MnPt5 (C2/m)

The starting structure is a calculated one from the Alexandria database (agm005545487).

How was it computed?
Our DFT code relaxed the cell in r2SCAN, with our DFT code's soft PAW datasets, plane waves to 500 eV, Gaussian smearing of 0.1 eV. A copy was also relaxed with the hybrid HSE06 (our DFT code) and PBEsol (our DFT code).

Computing times, on virtual CPUs of a shared AMD EPYC server
Method | k-points | One run
r2SCAN (our DFT code) | 9×9×8 | 1.9 min on 2 CPUs
PBEsol (our DFT code) | 9×9×8 | 1.9 min on 1 CPU
OFR2 (VASP) | 9×9×8 | not given
r2SCAN+rVV10 (our DFT code) | 9×9×8 | 48 s on 2 CPUs
HSE06 (our DFT code) | 7×7×7 | 79 s on 8 CPUs
PBEsol+DMFT (w2dynamics) | 8×8×8 | not given
One run is the wall time to compute the 6-atom cell from scratch, at fixed geometry with those k-points, plus any analysis of its bands, orbitals and charges, which differs between methods. DMFT's k-points and times are for primitive cells, which can have fewer atoms, and one run covers its bands and all the iterations of its loop.

r2SCAN tends to overstate a metal's moments. The formation energy's elemental references include antiferromagnetic fcc Mn. HSE06 tends to make a metal's bands too wide and its moments too large, so a GGA is often nearer to measurement. The density of states is a broadened average over interpolated bands, and can be 20% or more from the value at the Fermi level itself. Bulk MnPt5 was computed with parallel spins. At its relaxed geometry under PBEsol, the lower of two antiparallel starts ends about 60 meV per magnetic atom lower, so the moment, gap and stability given are not the ground state's.

What does the calculation predict?
Property | r2SCAN | HSE06 | PBEsol
Formation energy (eV/atom) | −0.312 | n/a | −0.173
Spin moment per atom (μB) | 0.79 | 1.04 | 0.69
Volume per atom (Å³) | 15.15 | n/a | 14.74
Bulk modulus (GPa) | 236 | n/a | 254
Density of states within 0.4 eV of E_F (states/eV per atom) | 0.98 | 0.60 | 1.11
Shear modulus (GPa) | 74 | n/a | 83

It has no band gap in r2SCAN, and the states at the Fermi level are mainly Pt d. It has none in HSE06 either. The machine-learned potential PET-OMat-S disagrees on the bulk modulus, giving 172 GPa. Dynamical mean-field theory (PBEsol+DMFT in w2dynamics; U = 6 eV and J = 0.76 eV on Mn d) describes the paramagnet at 600 K. Such results depend on U and J. The paramagnet is a metal whose carriers scatter off the localised d electrons of Mn, so no mass enhancement is given. It has unscreened d moments of up to 4.0 μB.

What is known of its stability?
At 0 K, PBEsol finds no imaginary vibration at the zone centre.

Where are the atoms?
The crystal is monoclinic (C2/m). Its primitive cell in POSCAR format:
MnPt5
1.0
2.398 -4.2012 -0.0086
2.398 4.2012 -0.0086
-1.5924 0 4.5169
Mn Pt
1 5
Direct
0 0 0
0.5 0.5 0.5
0.6648 0.3352 0
0.3352 0.6648 0
0.8338 0.1662 0.5
0.1662 0.8338 0.5